Computed properties of Hg4SeTe2S (P1)

Hg4SeTe2S was modelled from Hg4SeTe3 (Pmm2; itself made from Cd4SeTe3 by substitution) by replacing 33.3% of the Te by S in an ordered pattern, then rearranging the Se and Te atoms into a pattern of space group P1.

We optimised the atoms and lattice with plane-wave PBEsol in Quantum ESPRESSO. For comparison we relaxed it with the machine-learned potential PET-OMAD-S+D3(BJ).

Computing times, on virtual CPUs of a shared server
Method | k-points | One run
PBEsol (Quantum ESPRESSO) | 4×4×3 | 3.4 min on 16 CPUs
r2SCAN (VASP) | 4×4×3 | not given
PET-OMAD-S+D3(BJ) | n/a | 1.2 s on 1 CPU
One run is the wall time to compute the 16-atom cell from scratch, at fixed geometry with those k-points, plus any analysis of its bands, orbitals and charges, which differs between methods.

The formation energy's elemental references include the S8 molecule.

Triclinic, P1 (No. 1), with a = 7.664 Å, b = 7.669 Å, c = 8.885 Å, α = 89.9°, β = 89.9°, γ = 70.6°
Se (0.375, 0.877, 0.011), (0.874, 0.878, 0.753)
Te (0.875, 0.374, 0.009), (0.376, 0.874, 0.495), (0.876, 0.374, 0.491), (0.376, 0.375, 0.752)
S (0.876, 0.876, 0.246), (0.375, 0.372, 0.243)
Hg (0.489, 0.511, 0.015), (0.004, 0.986, 0.006), (0.515, 0.012, 0.245), (0.019, 0.520, 0.250), (0.987, 0.986, 0.491), (0.491, 0.487, 0.478), (0.503, 0.986, 0.764), (0.988, 0.511, 0.750)

Method | Formation energy (eV/atom) | Volume per atom (Å³) | Bulk modulus (GPa)
PBEsol | −0.136 | 30.79 | n/a
PET-OMAD-S+D3(BJ) | −0.102 | 28.45 | 20

It has no band gap in PBEsol. The force field Stillinger-Weber disagrees on the bulk modulus, giving 49 GPa. Local-orbital PBE+D3 in the program CP2K has no result, as its relaxation didn't settle in 14 steps.

At 0 K, PET-OMAD-S+D3(BJ) finds no imaginary vibration at the zone centre. In PBEsol another ordering, of space group Aem2, lies 5 meV/atom lower.